Relaxed structures: Li2ZnTi3O8

Biaxial strain was applied to Li2ZnTi3O8 in the (001) plane. Positive strain is tensile. The atoms and the rest of the lattice relaxed, so that the only stress is the imposed one.

Li2ZnTi3O8 (P213), relaxed in r2SCAN:
{"group": "P2_13", "cell": {"a": 8.347}, "sites": [["Li", "4a", 0.0032, 0.4968, 0.5032], ["Li", "4a", 0.1242, 0.8758, 0.3758], ["O", "4a", 0.1115, 0.6115, 0.8885], ["O", "4a", 0.1397, 0.3603, 0.6397], ["O", "12b", 0.1088, 0.127, 0.3894], ["O", "12b", 0.1237, 0.1426, 0.8589], ["Ti", "12b", 0.1191, 0.6275, 0.136], ["Zn", "4a", 0.2468, 0.7468, 0.7532]]}

Li2ZnTi3O8 (P213), relaxed in PBEsol:
{"group": "P2_13", "cell": {"a": 8.33}, "sites": [["Li", "4a", 0.003, 0.497, 0.503], ["Li", "4a", 0.1243, 0.8757, 0.3757], ["O", "4a", 0.1118, 0.6118, 0.8882], ["O", "4a", 0.1394, 0.3607, 0.6393], ["O", "12b", 0.1086, 0.1274, 0.3895], ["O", "12b", 0.1234, 0.1429, 0.8588], ["Ti", "12b", 0.1198, 0.6276, 0.1355], ["Zn", "4a", 0.2471, 0.7471, 0.7529]]}

Li2ZnTi3O8 (P213), -1.6% biaxial strain in the (001) plane, relaxed in r2SCAN:
{"group": "P2_12_12_1", "cell": {"a": 8.213, "b": 8.213, "c": 8.488}, "sites": [["Li", "4a", 0.0032, 0.497, 0.5044], ["Li", "4a", 0.124, 0.8756, 0.3758], ["O", "4a", 0.1111, 0.8878, 0.6248], ["O", "4a", 0.1119, 0.1254, 0.3925], ["O", "4a", 0.1128, 0.6117, 0.8914], ["O", "4a", 0.1249, 0.1383, 0.8562], ["O", "4a", 0.1277, 0.3859, 0.1066], ["O", "4a", 0.1372, 0.623, 0.3552], ["O", "4a", 0.1384, 0.3616, 0.6425], ["O", "4a", 0.1393, 0.8601, 0.1248], ["Ti", "4a", 0.118, 0.6264, 0.1371], ["Ti", "4a", 0.1287, 0.3622, 0.8825], ["Ti", "4a", 0.1358, 0.1188, 0.6276], ["Zn", "4a", 0.2473, 0.747, 0.7549]]}

Li2ZnTi3O8 (P213), -1.6% biaxial strain in the (001) plane, relaxed in PBEsol:
{"group": "P2_12_12_1", "cell": {"a": 8.196, "b": 8.196, "c": 8.471}, "sites": [["Li", "4a", 0.0029, 0.4972, 0.5043], ["Li", "4a", 0.1239, 0.8755, 0.3757], ["O", "4a", 0.111, 0.888, 0.6253], ["O", "4a", 0.1117, 0.1257, 0.3927], ["O", "4a", 0.1133, 0.6122, 0.8911], ["O", "4a", 0.1247, 0.1386, 0.8559], ["O", "4a", 0.1282, 0.3859, 0.1063], ["O", "4a", 0.1372, 0.6226, 0.3548], ["O", "4a", 0.138, 0.3619, 0.6424], ["O", "4a", 0.1395, 0.8599, 0.1244], ["Ti", "4a", 0.1187, 0.6264, 0.1366], ["Ti", "4a", 0.1288, 0.3627, 0.8818], ["Ti", "4a", 0.1353, 0.1195, 0.6277], ["Zn", "4a", 0.2477, 0.7473, 0.7547]]}

Li2ZnTi3O8 (P213), -0.8% biaxial strain in the (001) plane, relaxed in r2SCAN:
{"group": "P2_12_12_1", "cell": {"a": 8.28, "b": 8.28, "c": 8.418}, "sites": [["Li", "4a", 0.0031, 0.4969, 0.5038], ["Li", "4a", 0.1242, 0.8757, 0.3757], ["O", "4a", 0.1104, 0.1261, 0.3909], ["O", "4a", 0.1108, 0.8896, 0.6259], ["O", "4a", 0.112, 0.6116, 0.8899], ["O", "4a", 0.1243, 0.1404, 0.8575], ["O", "4a", 0.1274, 0.3876, 0.1077], ["O", "4a", 0.139, 0.3609, 0.6411], ["O", "4a", 0.1391, 0.6233, 0.3563], ["O", "4a", 0.141, 0.8595, 0.1242], ["Ti", "4a", 0.1186, 0.627, 0.1365], ["Ti", "4a", 0.1281, 0.3631, 0.8817], ["Ti", "4a", 0.1359, 0.119, 0.6276], ["Zn", "4a", 0.247, 0.7469, 0.754]]}

Li2ZnTi3O8 (P213), -0.8% biaxial strain in the (001) plane, relaxed in PBEsol:
{"group": "P2_12_12_1", "cell": {"a": 8.263, "b": 8.263, "c": 8.401}, "sites": [["Li", "4a", 0.0029, 0.4971, 0.5037], ["Li", "4a", 0.1242, 0.8757, 0.3757], ["O", "4a", 0.1102, 0.1266, 0.3911], ["O", "4a", 0.1107, 0.8897, 0.6264], ["O", "4a", 0.1124, 0.612, 0.8897], ["O", "4a", 0.1241, 0.1407, 0.8573], ["O", "4a", 0.1279, 0.3877, 0.1075], ["O", "4a", 0.1386, 0.3612, 0.6409], ["O", "4a", 0.1392, 0.623, 0.356], ["O", "4a", 0.1412, 0.8594, 0.1239], ["Ti", "4a", 0.1192, 0.627, 0.1361], ["Ti", "4a", 0.1281, 0.3636, 0.8811], ["Ti", "4a", 0.1354, 0.1197, 0.6276], ["Zn", "4a", 0.2473, 0.7472, 0.7539]]}

Li2ZnTi3O8 (P213), +0.8% biaxial strain in the (001) plane, relaxed in r2SCAN:
{"group": "P2_12_12_1", "cell": {"a": 8.277, "b": 8.414, "c": 8.414}, "sites": [["Li", "4a", 0.0025, 0.4968, 0.5032], ["Li", "4a", 0.1243, 0.8757, 0.3756], ["O", "4a", 0.1099, 0.1266, 0.391], ["O", "4a", 0.1122, 0.8926, 0.6279], ["O", "4a", 0.113, 0.6109, 0.8887], ["O", "4a", 0.1232, 0.1443, 0.8583], ["O", "4a", 0.1281, 0.3896, 0.1071], ["O", "4a", 0.1382, 0.3597, 0.6401], ["O", "4a", 0.1397, 0.6229, 0.3552], ["O", "4a", 0.1415, 0.857, 0.1241], ["Ti", "4a", 0.1199, 0.6269, 0.1351], ["Ti", "4a", 0.1274, 0.364, 0.8807], ["Ti", "4a", 0.1354, 0.1195, 0.6279], ["Zn", "4a", 0.2479, 0.7466, 0.7532]]}

Li2ZnTi3O8 (P213), +0.8% biaxial strain in the (001) plane, relaxed in PBEsol:
{"group": "P2_12_12_1", "cell": {"a": 8.258, "b": 8.396, "c": 8.396}, "sites": [["Li", "4a", 0.0023, 0.497, 0.5031], ["Li", "4a", 0.1242, 0.8755, 0.3758], ["O", "4a", 0.1098, 0.1271, 0.3913], ["O", "4a", 0.1121, 0.8931, 0.6284], ["O", "4a", 0.1132, 0.6111, 0.8885], ["O", "4a", 0.1229, 0.1446, 0.8582], ["O", "4a", 0.1285, 0.3897, 0.1069], ["O", "4a", 0.1378, 0.36, 0.6399], ["O", "4a", 0.1397, 0.6227, 0.355], ["O", "4a", 0.1416, 0.8568, 0.1238], ["Ti", "4a", 0.1204, 0.6269, 0.1346], ["Ti", "4a", 0.1275, 0.3645, 0.88], ["Ti", "4a", 0.1351, 0.1203, 0.6282], ["Zn", "4a", 0.248, 0.7468, 0.753]]}

Li2ZnTi3O8 (P213), +1.6% biaxial strain in the (001) plane, relaxed in r2SCAN:
{"group": "P2_12_12_1", "cell": {"a": 8.205, "b": 8.48, "c": 8.48}, "sites": [["Li", "4a", 0.0019, 0.4967, 0.5033], ["Li", "4a", 0.1242, 0.8762, 0.3753], ["O", "4a", 0.1111, 0.1262, 0.3928], ["O", "4a", 0.1137, 0.8944, 0.6288], ["O", "4a", 0.1144, 0.6104, 0.889], ["O", "4a", 0.1226, 0.1459, 0.8577], ["O", "4a", 0.1292, 0.3897, 0.1055], ["O", "4a", 0.1366, 0.359, 0.6407], ["O", "4a", 0.1383, 0.6222, 0.3531], ["O", "4a", 0.1403, 0.8552, 0.1245], ["Ti", "4a", 0.1209, 0.6264, 0.1342], ["Ti", "4a", 0.1274, 0.3638, 0.8807], ["Ti", "4a", 0.1349, 0.1202, 0.6284], ["Zn", "4a", 0.2487, 0.7465, 0.7533]]}

Li2ZnTi3O8 (P213), +1.6% biaxial strain in the (001) plane, relaxed in PBEsol:
{"group": "P2_12_12_1", "cell": {"a": 8.186, "b": 8.463, "c": 8.463}, "sites": [["Li", "4a", 0.0016, 0.4969, 0.5031], ["Li", "4a", 0.1242, 0.8759, 0.3753], ["O", "4a", 0.1109, 0.1267, 0.3931], ["O", "4a", 0.1136, 0.8948, 0.6294], ["O", "4a", 0.1148, 0.6106, 0.8887], ["O", "4a", 0.1223, 0.1462, 0.8576], ["O", "4a", 0.1296, 0.3899, 0.1052], ["O", "4a", 0.1361, 0.3593, 0.6404], ["O", "4a", 0.1384, 0.6219, 0.3528], ["O", "4a", 0.1405, 0.8549, 0.1243], ["Ti", "4a", 0.1215, 0.6265, 0.1337], ["Ti", "4a", 0.1275, 0.3644, 0.88], ["Ti", "4a", 0.1344, 0.1209, 0.6285], ["Zn", "4a", 0.249, 0.7467, 0.753]]}

Li2ZnTi3O8 (P213), +1.6% biaxial strain in the (001) plane, other dimensions held, relaxed in r2SCAN:
{"group": "P2_12_12_1", "cell": {"a": 8.347, "b": 8.48, "c": 8.48}, "sites": [["Li", "4a", 0.0021, 0.4972, 0.5027], ["Li", "4a", 0.1243, 0.876, 0.3754], ["O", "4a", 0.1074, 0.1284, 0.3915], ["O", "4a", 0.1115, 0.8951, 0.6297], ["O", "4a", 0.1134, 0.6116, 0.8881], ["O", "4a", 0.1224, 0.1471, 0.8571], ["O", "4a", 0.1296, 0.39, 0.1049], ["O", "4a", 0.138, 0.36, 0.6398], ["O", "4a", 0.1411, 0.622, 0.3524], ["O", "4a", 0.1445, 0.8559, 0.1232], ["Ti", "4a", 0.1217, 0.6269, 0.1337], ["Ti", "4a", 0.1273, 0.3653, 0.8793], ["Ti", "4a", 0.1339, 0.1213, 0.6278], ["Zn", "4a", 0.2483, 0.7473, 0.7526]]}

Li2ZnTi3O8 (P213), +1.6% biaxial strain in the (001) plane, other dimensions held, relaxed in PBEsol:
{"group": "P2_12_12_1", "cell": {"a": 8.33, "b": 8.463, "c": 8.463}, "sites": [["Li", "4a", 0.0019, 0.4974, 0.5026], ["Li", "4a", 0.1243, 0.8758, 0.3753], ["O", "4a", 0.1072, 0.1289, 0.3916], ["O", "4a", 0.1114, 0.8954, 0.6303], ["O", "4a", 0.1137, 0.6118, 0.8878], ["O", "4a", 0.1221, 0.1475, 0.857], ["O", "4a", 0.1302, 0.3901, 0.1046], ["O", "4a", 0.1376, 0.3603, 0.6395], ["O", "4a", 0.1412, 0.6217, 0.352], ["O", "4a", 0.1448, 0.8557, 0.1229], ["Ti", "4a", 0.1223, 0.6269, 0.1332], ["Ti", "4a", 0.1273, 0.3658, 0.8785], ["Ti", "4a", 0.1334, 0.122, 0.6278], ["Zn", "4a", 0.2486, 0.7475, 0.7523]]}
